Relaxed structures: SnGe5

One point defect at a time was put into SnGe5: Ge vacancy (site 3 of 5); Sn interstitial. The perfect cell has 36 atoms. Its lattice was held, and the atoms relaxed.

SnGe5 (P-3m1), relaxed in PBEsol:
{"group": "P-3m1", "cell": {"a": 4.101, "c": 20.396}, "sites": [["Ge", "2c", 0, 0, 0.2007], ["Ge", "2c", 0, 0, 0.3217], ["Ge", "2d", "1/3", "2/3", 0.1625], ["Ge", "2d", "1/3", "2/3", 0.5191], ["Ge", "2d", "1/3", "2/3", 0.64], ["Sn", "2d", "1/3", "2/3", 0.0331]]}

A neutral Ge vacancy (site 3 of 5) in SnGe5 (P-3m1), 36-atom cell, relaxed in PBEsol:
{"group": "P31m", "cell": {"a": 7.103, "c": 20.396}, "sites": [["Ge", "1a", 0, 0, 0.2009], ["Ge", "1a", 0, 0, 0.3235], ["Ge", "1a", 0, 0, 0.6989], ["Ge", "2b", "1/3", "2/3", 0.2001], ["Ge", "2b", "1/3", "2/3", 0.3224], ["Ge", "2b", "1/3", "2/3", 0.6828], ["Ge", "2b", "1/3", "2/3", 0.8042], ["Ge", "3c", 0, 0.2837, 0.8232], ["Ge", "3c", 0, 0.3345, 0.3626], ["Ge", "3c", 0, 0.3351, 0.4849], ["Ge", "3c", 0, 0.6665, 0.1603], ["Ge", "3c", 0, 0.6704, 0.5246], ["Ge", "3c", 0, 0.6726, 0.647], ["Sn", "3c", 0, 0.3444, 0.9545], ["Sn", "3c", 0, 0.6828, 0.0293]]}

A neutral Ge vacancy (site 3 of 5) in SnGe5 (P-3m1), 36-atom cell, relaxed in r2SCAN:
{"group": "P31m", "cell": {"a": 7.114, "c": 20.41}, "sites": [["Ge", "1a", 0, 0, 0.3062], ["Ge", "1a", 0, 0, 0.6771], ["Ge", "1a", 0, 0, 0.7995], ["Ge", "2b", "1/3", "2/3", 0.1968], ["Ge", "2b", "1/3", "2/3", 0.3178], ["Ge", "2b", "1/3", "2/3", 0.6778], ["Ge", "2b", "1/3", "2/3", 0.7998], ["Ge", "3c", 0, 0.297, 0.1738], ["Ge", "3c", 0, 0.3342, 0.6378], ["Ge", "3c", 0, 0.3346, 0.5158], ["Ge", "3c", 0, 0.6663, 0.8397], ["Ge", "3c", 0, 0.6701, 0.4762], ["Ge", "3c", 0, 0.6704, 0.3541], ["Sn", "3c", 0, 0.3378, 0.0428], ["Sn", "3c", 0, 0.6749, 0.9705]]}

A neutral Sn interstitial in SnGe5 (P-3m1), 36-atom cell, relaxed in PBEsol (doubtful: the cell, or its vacuum, may be too small for this result):
37
Lattice="0 -7.1029 0 -6.1513 -3.5514 0 0 0 -20.3963" pbc="T T T"
Sn -3.464 -2.364 -19.358
Sn -1.154 -4.368 -19.171
Sn -4.279 -5.298 -19.117
Ge -0.25 -2.497 -17.157
Ge -2.295 -5.869 -17.029
Ge -4.281 -9.458 -16.821
Ge -0.25 -7.183 -16.368
Ge -4.345 -7.085 -16.163
Ge -2.259 -3.571 -16.052
Ge -0.191 -7.192 -13.875
Ge -4.288 -7.162 -13.728
Ge -2.237 -3.629 -13.648
Ge -2.223 -8.346 -13.011
Ge -4.314 -4.801 -13.003
Ge -0.174 -4.844 -13.025
Ge -2.212 -8.378 -10.574
Ge -0.166 -4.854 -10.583
Ge -4.284 -4.832 -10.57
Ge -2.226 -6.021 -9.833
Ge -4.264 -2.47 -9.834
Ge -0.166 -2.482 -9.834
Ge -2.207 -6.052 -7.397
Ge -4.251 -2.499 -7.402
Ge -0.135 -2.504 -7.395
Ge -2.192 -3.683 -6.69
Ge -0.15 -0.13 -6.655
Ge -4.242 -7.251 -6.624
Ge -2.199 -3.704 -4.271
Ge -4.288 -7.321 -4.173
Ge -0.179 -0.186 -4.204
Ge -4.201 -4.912 -3.439
Ge -2.215 -1.404 -3.372
Ge -0.236 -4.914 -3.304
Sn -2.608 -5.792 -1.199
Sn -5.079 -3.384 -1.171
Sn -5.372 -7.273 -0.949
Sn -1.344 -1.491 -0.813
